Relaxed structures: CdHgS2

The Cd and Hg atoms of CdHgS2 were arranged in different patterns on the sites that they share. All patterns used one cell of 16 atoms with 8 of these sites, and the atoms and the lattice relaxed.

CdHgS2 (Pna21), relaxed in HSE06:
{"group": "Pna2_1", "cell": {"a": 7.241, "b": 8.354, "c": 6.808}, "sites": [["Cd", "4a", 0.0838, 0.6248, 0.0002], ["Hg", "4a", 0.0837, 0.1246, 0.0002], ["S", "4a", 0.0823, 0.6241, 0.6251], ["S", "4a", 0.0839, 0.1262, 0.6227]]}

CdHgS2 (Pna21), relaxed in PBEsol:
{"group": "Pna2_1", "cell": {"a": 7.171, "b": 8.274, "c": 6.748}, "sites": [["Cd", "4a", 0.0837, 0.6249, 0.0001], ["Hg", "4a", 0.0843, 0.1245, 0.0001], ["S", "4a", 0.0815, 0.6239, 0.6256], ["S", "4a", 0.0843, 0.1266, 0.6224]]}

CdHgS2 (Pmc21), relaxed in HSE06:
{"group": "Pmc2_1", "cell": {"a": 4.183, "b": 7.229, "c": 6.808}, "sites": [["Cd", "2a", 0, 0.3323, 0.5018], ["Hg", "2b", 0.5, 0.167, 0.0019], ["S", "2a", 0, 0.335, 0.1267], ["S", "2b", 0.5, 0.1678, 0.6243]]}

CdHgS2 (Pmc21), relaxed in PBEsol:
{"group": "Pmc2_1", "cell": {"a": 4.145, "b": 7.158, "c": 6.748}, "sites": [["Cd", "2a", 0, 0.3323, 0.502], ["Hg", "2b", 0.5, 0.1676, 0.0015], ["S", "2a", 0, 0.3356, 0.1275], ["S", "2b", 0.5, 0.1681, 0.6238]]}

CdHgS2 (P21), relaxed in HSE06:
{"group": "P2_1", "cell": {"a": 7.241, "b": 6.809, "c": 8.353, "beta": 90.01}, "sites": [["Cd", "2a", 0.1659, 0.0012, 0.9999], ["Cd", "2a", 0.3335, 0.5018, 0.7496], ["Hg", "2a", 0.1671, 0.0025, 0.4997], ["Hg", "2a", 0.3333, 0.5018, 0.2484], ["S", "2a", 0.1656, 0.6263, 0.9979], ["S", "2a", 0.1675, 0.6247, 0.5], ["S", "2a", 0.3326, 0.1267, 0.7513], ["S", "2a", 0.3342, 0.1243, 0.2485]]}

CdHgS2 (P21), relaxed in PBEsol:
{"group": "P2_1", "cell": {"a": 7.172, "b": 6.749, "c": 8.273, "beta": 90.01}, "sites": [["Cd", "2a", 0.1659, 0.0012, 0.9999], ["Cd", "2a", 0.3333, 0.5018, 0.7497], ["Hg", "2a", 0.1668, 0.0022, 0.4995], ["Hg", "2a", 0.3339, 0.5017, 0.2476], ["S", "2a", 0.1651, 0.627, 0.9973], ["S", "2a", 0.1682, 0.6243, 0.5], ["S", "2a", 0.3319, 0.1273, 0.7516], ["S", "2a", 0.3347, 0.124, 0.2481]]}

CdHgS2 (P21), relaxed in r2SCAN:
{"group": "P2_1", "cell": {"a": 7.239, "b": 6.809, "c": 8.349, "beta": 90.02}, "sites": [["Cd", "2a", 0.1657, 0.0011, 0.9997], ["Cd", "2a", 0.3335, 0.5018, 0.7495], ["Hg", "2a", 0.167, 0.0025, 0.4995], ["Hg", "2a", 0.3337, 0.5016, 0.2476], ["S", "2a", 0.165, 0.627, 0.997], ["S", "2a", 0.1682, 0.6243, 0.5001], ["S", "2a", 0.332, 0.1274, 0.7518], ["S", "2a", 0.3347, 0.1237, 0.2477]]}

CdHgS2 (Cm), relaxed in HSE06:
{"group": "Cm", "cell": {"a": 7.242, "b": 4.182, "c": 6.799, "beta": 90.0}, "sites": [["Cd", "2a", 0.3293, 0, 0.0035], ["Hg", "2a", 0.1625, 0.5, 0.5009], ["S", "2a", 0.1627, 0.5, 0.1233], ["S", "2a", 0.3292, 0, 0.627]]}

CdHgS2 (Cm), relaxed in PBEsol:
{"group": "Cm", "cell": {"a": 7.174, "b": 4.144, "c": 6.737, "beta": 90.01}, "sites": [["Cd", "2a", 0.3293, 0, 0.0035], ["Hg", "2a", 0.1625, 0.5, 0.501], ["S", "2a", 0.1627, 0.5, 0.1228], ["S", "2a", 0.3292, 0, 0.6275]]}

CdHgS2 (Cm), relaxed in r2SCAN:
{"group": "Cm", "cell": {"a": 7.241, "b": 4.182, "c": 6.797, "beta": 90.0}, "sites": [["Cd", "2a", 0.3294, 0, 0.0038], ["Hg", "2a", 0.1625, 0.5, 0.5007], ["S", "2a", 0.1627, 0.5, 0.1225], ["S", "2a", 0.3292, 0, 0.6278]]}
